Relaxed structures: ReO3

Films of ReO3 with (10-10) faces were cut to different thicknesses. Each has the bulk's composition, and bare surfaces. The in-plane lattice was held at the bulk's, and all atoms relaxed.

The (10-10) surface of ReO3 (P6/mmm), 6.2 Å film, relaxed in r2SCAN:
8
Lattice="3.5694 0 0 0 3.7217 0 0 0 18.1418" pbc="T T F"
O 3.48 0 6.495
O 1.695 1.861 7.514
Re 1.695 0 7.56
O 3.48 0 8.587
O 1.695 0 9.555
Re 3.48 0 10.582
O 3.48 1.861 10.628
O 1.695 0 11.647

The (10-10) surface of ReO3 (P6/mmm), 6.2 Å film, relaxed in PBEsol:
8
Lattice="3.5624 0 0 0 3.7235 0 0 0 18.1418" pbc="T T F"
O 3.473 0 6.5
O 1.692 1.862 7.507
Re 1.692 0 7.556
O 3.473 0 8.585
O 1.692 0 9.557
Re 3.473 0 10.585
O 3.473 1.862 10.635
O 1.692 0 11.642

The (10-10) surface of ReO3 (P6/mmm), 9.3 Å film, relaxed in r2SCAN:
12
Lattice="3.5694 0 0 0 3.7217 0 0 0 21.2269" pbc="T T F"
O 3.48 0 6.462
O 1.695 1.861 7.506
Re 1.695 0 7.551
O 3.48 0 8.568
O 1.695 0 9.578
Re 3.48 0 10.613
O 3.48 1.861 10.613
O 1.695 0 11.649
O 3.48 0 12.659
Re 1.695 0 13.676
O 1.695 1.861 13.721
O 3.48 0 14.765

The (10-10) surface of ReO3 (P6/mmm), 9.3 Å film, relaxed in PBEsol:
12
Lattice="3.5624 0 0 0 3.7235 0 0 0 21.2269" pbc="T T F"
O 3.473 0 6.472
Re 1.692 0 7.549
O 1.692 1.862 7.497
O 3.473 0 8.57
O 1.692 0 9.58
Re 3.473 0 10.613
O 3.473 1.862 10.613
O 1.692 0 11.647
O 3.473 0 12.657
Re 1.692 0 13.678
O 1.692 1.862 13.73
O 3.473 0 14.755

The (10-10) surface of ReO3 (P6/mmm), 12.3 Å film, relaxed in r2SCAN:
16
Lattice="3.5694 0 0 0 3.7217 0 0 0 24.312" pbc="T T F"
O 3.48 0 6.465
Re 1.695 0 7.548
O 1.695 1.861 7.498
O 3.48 0 8.566
O 1.695 0 9.546
Re 3.48 0 10.601
O 3.48 1.861 10.605
O 1.695 0 11.609
O 3.48 0 12.703
Re 1.695 0 13.711
O 1.695 1.861 13.707
O 3.48 0 14.766
O 1.695 0 15.746
Re 3.48 0 16.764
O 3.48 1.861 16.814
O 1.695 0 17.847

The (10-10) surface of ReO3 (P6/mmm), 12.3 Å film, relaxed in PBEsol:
16
Lattice="3.5624 0 0 0 3.7235 0 0 0 24.312" pbc="T T F"
O 3.473 0 6.479
O 1.692 1.862 7.494
Re 1.692 0 7.55
O 3.473 0 8.572
O 1.692 0 9.553
Re 3.473 0 10.603
O 3.473 1.862 10.608
O 1.692 0 11.612
O 3.473 0 12.7
Re 1.692 0 13.709
O 1.692 1.862 13.704
O 3.473 0 14.759
O 1.692 0 15.74
Re 3.473 0 16.762
O 3.473 1.862 16.818
O 1.692 0 17.833

The (10-10) surface of ReO3 (P6/mmm), 15.4 Å film, relaxed in r2SCAN:
20
Lattice="3.5694 0 0 0 3.7217 0 0 0 27.3972" pbc="T T F"
O 3.48 0 6.458
Re 1.695 0 7.546
O 1.695 1.861 7.499
O 3.48 0 8.561
O 1.695 0 9.549
Re 3.48 0 10.603
O 3.48 1.861 10.599
O 1.695 0 11.613
O 3.48 0 12.667
Re 1.695 0 13.699
O 1.695 1.861 13.699
O 3.48 0 14.73
O 1.695 0 15.784
Re 3.48 0 16.795
O 3.48 1.861 16.798
O 1.695 0 17.849
O 3.48 0 18.836
Re 1.695 0 19.851
O 1.695 1.861 19.898
O 3.48 0 20.939

The (10-10) surface of ReO3 (P6/mmm), 15.4 Å film, relaxed in PBEsol:
20
Lattice="3.5624 0 0 0 3.7235 0 0 0 27.3972" pbc="T T F"
O 3.473 0 6.476
O 1.692 1.862 7.497
Re 1.692 0 7.55
O 3.473 0 8.57
O 1.692 0 9.558
Re 3.473 0 10.607
O 3.473 1.862 10.604
O 1.692 0 11.619
O 3.473 0 12.669
Re 1.692 0 13.699
O 1.692 1.862 13.699
O 3.473 0 14.728
O 1.692 0 15.778
Re 3.473 0 16.791
O 3.473 1.862 16.793
O 1.692 0 17.839
O 3.473 0 18.827
Re 1.692 0 19.847
O 1.692 1.862 19.9
O 3.473 0 20.922
